Relaxed structures: PbSiCSn

In PbSiCSn, every Pb atom was replaced by Ti, Nb or Pt. Each began in the structure of PbSiCSn, and the atoms and the lattice relaxed within its symmetry.

PtSiCSn (R3m), relaxed in rev-vdW-DF2 (VASP):
{"group": "R3m", "cell": {"a": 3.117, "c": 21.976}, "sites": [["C", "3a", 0, 0, 0.9939], ["Pt", "3a", 0, 0, 0.5259], ["Si", "3a", 0, 0, 0.6334], ["Sn", "3a", 0, 0, 0.0967]]}

PtSiCSn (R3m), held on the lattice of PbSiCSn, relaxed in rev-vdW-DF2 (VASP):
{"group": "R3m", "cell": {"a": 3.199, "c": 27.031}, "sites": [["C", "3a", 0, 0, 0.0108], ["Pt", "3a", 0, 0, 0.45], ["Si", "3a", 0, 0, 0.3645], ["Sn", "3a", 0, 0, 0.9247]]}
